Relaxed structures: GaN

One point defect at a time was put into strained GaN: N vacancy; Ga vacancy; Li interstitial. The perfect cell has 36 atoms. Its lattice was held, and the atoms relaxed.

GaN (P63mc), under +4.5% of biaxial strain in the (0001) plane, relaxed in PBE (VASP):
{"group": "P6_3mc", "cell": {"a": 3.364, "c": 5.143}, "sites": [["Ga", "2b", "1/3", "2/3", 0.0052], ["N", "2b", "1/3", "2/3", 0.6198]]}

A neutral N vacancy in GaN (P63mc), under +4.5% of biaxial strain in the (0001) plane, 36-atom cell, relaxed in PBE (VASP):
{"group": "R3m", "cell": {"a": 10.091, "c": 15.429}, "sites": [["Ga", "3a", 0, 0, 0.057], ["Ga", "3a", 0, 0, 0.3919], ["Ga", "3a", 0, 0, 0.7135], ["Ga", "9b", 0.2186, 0.4373, 0.2258], ["Ga", "9b", 0.22, 0.11, 0.8896], ["Ga", "9b", 0.2214, 0.1107, 0.2241], ["Ga", "18c", 0.0006, 0.3336, 0.7243], ["N", "3a", 0, 0, 0.2632], ["N", "3a", 0, 0, 0.9288], ["N", "9b", 0.2213, 0.1107, 0.7605], ["N", "9b", 0.2217, 0.1108, 0.0958], ["N", "9b", 0.2218, 0.1109, 0.4306], ["N", "18c", 0.0011, 0.3361, 0.5959]]}

A neutral Ga vacancy in GaN (P63mc), under +4.5% of biaxial strain in the (0001) plane, 36-atom cell, spin-polarized, relaxed in PBE (VASP):
{"group": "R3m", "cell": {"a": 10.091, "c": 15.429}, "sites": [["Ga", "3a", 0, 0, 0.0564], ["Ga", "3a", 0, 0, 0.3924], ["Ga", "9b", 0.2211, 0.4421, 0.2255], ["Ga", "9b", 0.2214, 0.1107, 0.224], ["Ga", "9b", 0.2222, 0.4444, 0.5565], ["Ga", "18c", 0.0013, 0.3366, 0.7234], ["N", "3a", 0, 0, 0.2631], ["N", "3a", 0, 0, 0.5822], ["N", "3a", 0, 0, 0.9268], ["N", "9b", 0.2051, 0.4102, 0.4328], ["N", "9b", 0.2212, 0.1106, 0.0952], ["N", "9b", 0.2217, 0.4435, 0.0961], ["N", "18c", 0.0013, 0.3335, 0.9291]]}

A neutral Li interstitial in GaN (P63mc), under +4.5% of biaxial strain in the (0001) plane, 36-atom cell, relaxed in PBE (VASP):
{"group": "R3m", "cell": {"a": 10.091, "c": 15.429}, "sites": [["Ga", "9b", 0.1003, 0.5502, 0.6731], ["Ga", "9b", 0.1105, 0.5552, 0.3355], ["Ga", "9b", 0.1108, 0.2217, 0.3341], ["Ga", "9b", 0.2172, 0.4344, 0.4986], ["Ga", "9b", 0.2208, 0.1104, 0.503], ["Ga", "9b", 0.2219, 0.4438, 0.8354], ["Li", "3a", 0, 0, 0.9219], ["N", "9b", 0.1089, 0.2178, 0.8752], ["N", "9b", 0.1099, 0.2199, 0.5407], ["N", "9b", 0.1107, 0.5553, 0.8728], ["N", "9b", 0.2178, 0.1089, 0.3745], ["N", "9b", 0.2215, 0.1108, 0.0401], ["N", "9b", 0.2216, 0.4431, 0.3722]]}
